Tetragonal TiV2N from first principles

The starting structure is a calculated one from the Alexandria database (agm005727745).

Structure relaxed by r2SCAN in our DFT code. Relaxed separately: the hybrid HSE06 (our DFT code) and PBEsol (our DFT code).

Computing times, on virtual CPUs of a shared AMD EPYC server
Method | k-points | One run
r2SCAN (our DFT code) | 13×13×4 | 44 s on 1 CPU
PBEsol (our DFT code) | 13×13×4 | 28 s on 1 CPU
SCAN (VASP) | 13×13×4 | not given
HSE06 (our DFT code) | 11×11×3 | 41 s on 4 CPUs
HISS (our DFT code) | 11×11×3 | 45 s on 4 CPUs
One run is the wall time to compute the 8-atom cell from scratch, at fixed geometry with those k-points, plus any analysis of its bands, orbitals and charges, which differs between methods.

The resistivity is only the part that phonons cause in a perfect, ordered crystal, by the Boltzmann equation with harmonic phonons and no thermal expansion. In tests, half of 74 compounds measured 1.1 to 2 times r2SCAN's value, or 1.2 to 2.1 times PBEsol's, in part from their defects. A quarter measured more, carbides often several times as much, and a few about a third less than was computed. The mean over directions is the inverse of the mean conductivity, and is near a polycrystal's value. HSE06 tends to make a metal's bands too wide and its moments too large, so a GGA is often nearer to measurement.

Formation energy (eV/atom): r2SCAN gives −1.003, HSE06 gives −0.986, PBEsol gives −0.990
Volume per atom (Å³): r2SCAN gives 11.62, HSE06 gives 11.43, PBEsol gives 11.38
Resistivity from phonons at 300 K (mean over directions), in μΩ cm: r2SCAN gives 40.1, PBEsol gives 33.8
Bulk modulus (GPa): PBEsol gives 229

It has no band gap in r2SCAN, and the states at the Fermi level are mainly V d. It has none in HSE06 or HISS either. SCAN+rVV10 in the program VASP has no result, as its relaxation didn't settle in 14 steps.

At 0 K, r2SCAN finds no imaginary vibration in a supercell of 256 atoms.

The crystal is tetragonal (P4/nmm). Its primitive cell in fractional coordinates:
a, b, c = 3.022, 3.022, 10.18 Å; α, β, γ = 90°, 90°, 90°
N 0.5 0 0.8971
N 0 0.5 0.1029
Ti 0.5 0 0.0991
Ti 0 0.5 0.9009
V 0.5 0 0.4263
V 0 0.5 0.5737
V 0.5 0 0.7065
V 0 0.5 0.2935